Relaxed structures: BN

In BN, a fraction x of the B atoms was replaced by Ga. Every composition used one cell of 12 atoms with 6 of these sites, and the atoms and the lattice relaxed.

GaB2N3 (Amm2), relaxed in rev-vdW-DF2 (Quantum ESPRESSO):
{"group": "Amm2", "cell": {"a": 6.4, "b": 8.199, "c": 4.729}, "sites": [["B", "4d", 0, 0.1672, 0.4732], ["B", "4e", 0.5, 0.1676, 0.8595], ["Ga", "2a", 0, 0, 0.9726], ["Ga", "2b", 0.5, 0, 0.3624], ["N", "2a", 0, 0, 0.5849], ["N", "2b", 0.5, 0, 0.9732], ["N", "4d", 0, 0.1934, 0.1673], ["N", "4e", 0.5, 0.1937, 0.5535]]}

Ga2BN3 (Amm2), unstable to distortion according to a learned potential, relaxed in rev-vdW-DF2 (Quantum ESPRESSO):
{"group": "Amm2", "cell": {"a": 6.255, "b": 8.918, "c": 5.138}, "sites": [["B", "2a", 0, 0, 0.0219], ["B", "2b", 0.5, 0, 0.646], ["Ga", "4d", 0, 0.1654, 0.5231], ["Ga", "4e", 0.5, 0.1651, 0.1422], ["N", "2a", 0, 0, 0.3059], ["N", "2b", 0.5, 0, 0.9284], ["N", "4d", 0, 0.1432, 0.8814], ["N", "4e", 0.5, 0.1429, 0.5022]]}

Ga5BN6 (P-62m), unstable to distortion according to a learned potential, relaxed in rev-vdW-DF2 (Quantum ESPRESSO):
{"group": "P-62m", "cell": {"a": 5.375, "c": 6.169}, "sites": [["B", "1a", 0, 0, 0], ["Ga", "2c", "1/3", "2/3", 0], ["Ga", "3g", 0, 0.3304, 0.5], ["N", "1b", 0, 0, 0.5], ["N", "2d", "1/3", "2/3", 0.5], ["N", "3f", 0, 0.7174, 0]]}

GaN (P-6m2), relaxed in r2SCAN+rVV10 (VASP):
{"group": "P-6m2", "cell": {"a": 3.204, "c": 5.906}, "sites": [["Ga", "1a", 0, 0, 0], ["Ga", "1f", "2/3", "1/3", 0.5], ["N", "1b", 0, 0, 0.5], ["N", "1c", "1/3", "2/3", 0]]}
